Relaxed structures: InGa3N4

In InGa3N4, one In atom in 4 was replaced by Zn, Ge or Cd. All runs used one cell of 32 atoms, in which the atoms and the lattice relaxed.

Zn substituting for In in InGa3N4 (R3m), 1 in 4, relaxed in r2SCAN (VASP):
{"group": "R3m", "cell": {"a": 6.481, "c": 32.193}, "sites": [["Ga", "3a", 0, 0, 0.2499], ["Ga", "3a", 0, 0, 0.5036], ["Ga", "3a", 0, 0, 0.9962], ["Ga", "9b", 0.0002, 0.5001, 0.2499], ["Ga", "9b", 0.0023, 0.5012, 0.5024], ["Ga", "9b", 0.1692, 0.3384, 0.3304], ["In", "9b", 0.0016, 0.5008, 0.749], ["N", "3a", 0, 0, 0.1887], ["N", "3a", 0, 0, 0.4439], ["N", "3a", 0, 0, 0.6852], ["N", "3a", 0, 0, 0.9359], ["N", "9b", 0.015, 0.5075, 0.4426], ["N", "9b", 0.1667, 0.3334, 0.0157], ["N", "9b", 0.1667, 0.3335, 0.5228], ["N", "9b", 0.1668, 0.3337, 0.2696], ["Zn", "3a", 0, 0, 0.7492]]}

Zn substituting for In in InGa3N4 (R3m), 1 in 4, relaxed in PBEsol (VASP):
{"group": "R3m", "cell": {"a": 6.464, "c": 32.122}, "sites": [["Ga", "3a", 0, 0, 0.0037], ["Ga", "3a", 0, 0, 0.4964], ["Ga", "3a", 0, 0, 0.7502], ["Ga", "9b", 0.005, 0.5025, 0.0029], ["Ga", "9b", 0.1668, 0.3336, 0.0834], ["Ga", "9b", 0.1679, 0.3357, 0.8309], ["In", "9b", 0.1676, 0.3352, 0.5843], ["N", "3a", 0, 0, 0.0641], ["N", "3a", 0, 0, 0.3148], ["N", "3a", 0, 0, 0.5561], ["N", "3a", 0, 0, 0.8113], ["N", "9b", 0.0001, 0.5, 0.3176], ["N", "9b", 0.0002, 0.5001, 0.8106], ["N", "9b", 0.0003, 0.5002, 0.0637], ["N", "9b", 0.1746, 0.3492, 0.8907], ["Zn", "3a", 0, 0, 0.2511]]}

Ge substituting for In in InGa3N4 (R3m), 1 in 4, relaxed in r2SCAN (VASP):
{"group": "R3m", "cell": {"a": 6.515, "c": 32.016}, "sites": [["Ga", "3a", 0, 0, 0.2499], ["Ga", "3a", 0, 0, 0.5032], ["Ga", "3a", 0, 0, 0.9963], ["Ga", "9b", 0.0003, 0.5001, 0.9975], ["Ga", "9b", 0.0055, 0.5028, 0.5028], ["Ga", "9b", 0.1668, 0.3336, 0.5834], ["Ge", "3a", 0, 0, 0.7517], ["In", "9b", 0.0012, 0.5006, 0.7488], ["N", "3a", 0, 0, 0.1871], ["N", "3a", 0, 0, 0.4434], ["N", "3a", 0, 0, 0.6901], ["N", "3a", 0, 0, 0.9356], ["N", "9b", 0.0001, 0.5001, 0.6818], ["N", "9b", 0.0003, 0.5001, 0.1892], ["N", "9b", 0.0296, 0.5148, 0.4411], ["N", "9b", 0.1679, 0.3357, 0.2697]]}

Ge substituting for In in InGa3N4 (R3m), 1 in 4, relaxed in PBEsol (VASP):
{"group": "R3m", "cell": {"a": 6.499, "c": 31.947}, "sites": [["Ga", "3a", 0, 0, 0.0038], ["Ga", "3a", 0, 0, 0.4968], ["Ga", "3a", 0, 0, 0.7501], ["Ga", "9b", 0.0002, 0.5001, 0.75], ["Ga", "9b", 0.1667, 0.3335, 0.3358], ["Ga", "9b", 0.1693, 0.3387, 0.8305], ["Ge", "3a", 0, 0, 0.2484], ["In", "9b", 0.1671, 0.3343, 0.5846], ["N", "3a", 0, 0, 0.0644], ["N", "3a", 0, 0, 0.31], ["N", "3a", 0, 0, 0.5565], ["N", "3a", 0, 0, 0.8129], ["N", "9b", 0.0024, 0.5012, 0.0636], ["N", "9b", 0.1668, 0.3336, 0.6516], ["N", "9b", 0.1668, 0.3337, 0.1442], ["N", "9b", 0.1811, 0.3622, 0.8921]]}

Cd substituting for In in InGa3N4 (R3m), 1 in 4, relaxed in r2SCAN (VASP):
{"group": "R3m", "cell": {"a": 6.511, "c": 32.527}, "sites": [["Cd", "3a", 0, 0, 0.7467], ["Ga", "3a", 0, 0, 0.2497], ["Ga", "3a", 0, 0, 0.5035], ["Ga", "3a", 0, 0, 0.9962], ["Ga", "9b", 0.0004, 0.5002, 0.2499], ["Ga", "9b", 0.1669, 0.3338, 0.837], ["Ga", "9b", 0.1673, 0.3347, 0.3291], ["In", "9b", 0.1667, 0.3334, 0.0825], ["N", "3a", 0, 0, 0.1901], ["N", "3a", 0, 0, 0.4441], ["N", "3a", 0, 0, 0.6794], ["N", "3a", 0, 0, 0.9361], ["N", "9b", 0.0002, 0.5001, 0.1898], ["N", "9b", 0.0012, 0.5006, 0.9357], ["N", "9b", 0.1668, 0.3336, 0.0158], ["N", "9b", 0.1694, 0.3387, 0.7783]]}

Cd substituting for In in InGa3N4 (R3m), 1 in 4, relaxed in PBEsol (VASP):
{"group": "R3m", "cell": {"a": 6.494, "c": 32.447}, "sites": [["Cd", "3a", 0, 0, 0.7466], ["Ga", "3a", 0, 0, 0.2498], ["Ga", "3a", 0, 0, 0.5036], ["Ga", "3a", 0, 0, 0.9963], ["Ga", "9b", 0.0004, 0.5002, 0.2499], ["Ga", "9b", 0.1669, 0.3337, 0.837], ["Ga", "9b", 0.1673, 0.3347, 0.3292], ["In", "9b", 0, 0.5, 0.7491], ["N", "3a", 0, 0, 0.1901], ["N", "3a", 0, 0, 0.4441], ["N", "3a", 0, 0, 0.6795], ["N", "3a", 0, 0, 0.9362], ["N", "9b", 0.0002, 0.5001, 0.1898], ["N", "9b", 0.0012, 0.5006, 0.9358], ["N", "9b", 0.1668, 0.3337, 0.0157], ["N", "9b", 0.1689, 0.3378, 0.7782]]}
